Computed properties of Hg2Mg2S3Te (Cm)

This crystal was modelled from Hg2Zn2S3Te (Cm; itself made from ZnS by substitution) by replacing Zn by Mg.

Method
VASP relaxed the cell in r2SCAN, with PBE PAW potentials (Mg, S, Te, Hg), a 450 eV cutoff, Gaussian smearing of 0.02 eV. That geometry also served for the hybrid HSE06 (VASP). A copy was also relaxed with PBEsol (VASP).

Computing times, on virtual CPUs of a shared Intel Xeon server
Method | k-points | One run
r2SCAN (VASP) | 7×7×4 | 3.1 min on 8 CPUs
PBEsol (VASP) | 7×7×4 | 4.7 min on 1 CPU
TM (VASP) | 7×7×4 | 35 min on 4 CPUs
HSE06 (VASP) | 4×4×2 | 2.9 min on 16 CPUs
One run is the wall time to compute the 8-atom cell from scratch, at fixed geometry with those k-points, plus any analysis of its bands, orbitals and charges, which differs between methods.

Spin-orbit coupling is left out of the properties listed below, though the crystal holds Hg and Te. The formation energy's elemental references include the S8 molecule. Optical values are for the mean permittivity over polarisations, from direct transitions, broadened by 0.1 eV or more, and lack excitons, local fields and phonons. They have a k-mesh of their own (10×10×6), which can leave them a few per cent off. For HSE06 they come from the transitions of r2SCAN, all moved by the difference between the direct gaps, which can jump by a few tenths of an eV where that gap changes its k-point or its bands. The onset of absorption is not the band gap. In tests on known crystals, it was typically 23% too low in PBEsol and 8% too low in r2SCAN, but 9% too high with the hybrid HSE06. In tests on transparent crystals, the index at 589 nm was typically 11% too high in PBEsol and 6% too high in r2SCAN, and 3 or 4% off with the hybrid HSE06.

Structure
Monoclinic, Cm (No. 8), with a = 13.876 Å, b = 4.251 Å, c = 7.362 Å, β = 100.4°
S 2a (0.8127, 0, 0.930), 2a (0.3216, 0, 0.450), 2a (0.0559, 0, 0.682)
Mg 2a (0.9912, 0, 0.968), 2a (0.4998, 0, 0.527)
Te 2a (0.5592, 0, 0.188)
Hg 2a (0.2459, 0, 0.748), 2a (0.7636, 0, 0.256)

Properties
Band gap (eV): r2SCAN gives 0.60, HSE06 gives 1.12, PBEsol gives 0.16
Formation energy (eV/atom): r2SCAN gives −0.788, PBEsol gives −0.657
Volume per atom (Å³): r2SCAN gives 26.69, PBEsol gives 26.25
Onset of strong absorption (10 per μm), in eV: r2SCAN gives 2.26, HSE06 gives 2.58, PBEsol gives 1.94
Reflectance at 589 nm (%): r2SCAN gives 22.3, HSE06 gives 21.1, PBEsol gives 24.6
Refractive index at 589 nm: r2SCAN gives 2.73, HSE06 gives 2.66, PBEsol gives 2.85

In r2SCAN the gap is direct; the valence edge is mainly Te p and S p; the conduction edge is mainly Hg s and S s.

Stability
At 0 K, the machine-learned potential SevenNet-l3i5 finds no imaginary vibration in a supercell of 64 atoms.